Relaxed structures: Ga4AlN5

In Ga4AlN5, every N atom was replaced by P, As or Sb. Each began in the structure of Ga4AlN5, and the atoms and the lattice relaxed within its symmetry.

Ga4AlN5 (I-4), relaxed in PBE+D3 (SIESTA):
{"group": "I-4", "cell": {"a": 7.128, "c": 4.51}, "sites": [["Al", "2b", 0, 0, 0.5], ["Ga", "8g", 0.1007, 0.7014, 0.0003], ["N", "2d", 0, 0.5, 0.75], ["N", "8g", 0.0967, 0.1949, 0.2579]]}

Ga4AlP5 (I-4), relaxed in PBE+D3 (SIESTA):
{"group": "I-4", "cell": {"a": 8.697, "c": 5.5}, "sites": [["Al", "2b", 0, 0, 0.5], ["Ga", "8g", 0.1001, 0.7, 0.0002], ["P", "2d", 0, 0.5, 0.75], ["P", "8g", 0.0995, 0.1992, 0.251]]}

Ga4AlAs5 (I-4), relaxed in PBE+D3 (SIESTA):
{"group": "I-4", "cell": {"a": 9.07, "c": 5.736}, "sites": [["Al", "2b", 0, 0, 0.5], ["As", "2d", 0, 0.5, 0.75], ["As", "8g", 0.0995, 0.1991, 0.2511], ["Ga", "8g", 0.1001, 0.7001, 0.0002]]}

Ga4AlSb5 (I-4), relaxed in PBE+D3 (SIESTA):
{"group": "I-4", "cell": {"a": 9.804, "c": 6.2}, "sites": [["Al", "2b", 0, 0, 0.5], ["Ga", "8g", 0.1, 0.6999, 0.0002], ["Sb", "2d", 0, 0.5, 0.75], ["Sb", "8g", 0.0999, 0.1999, 0.25]]}
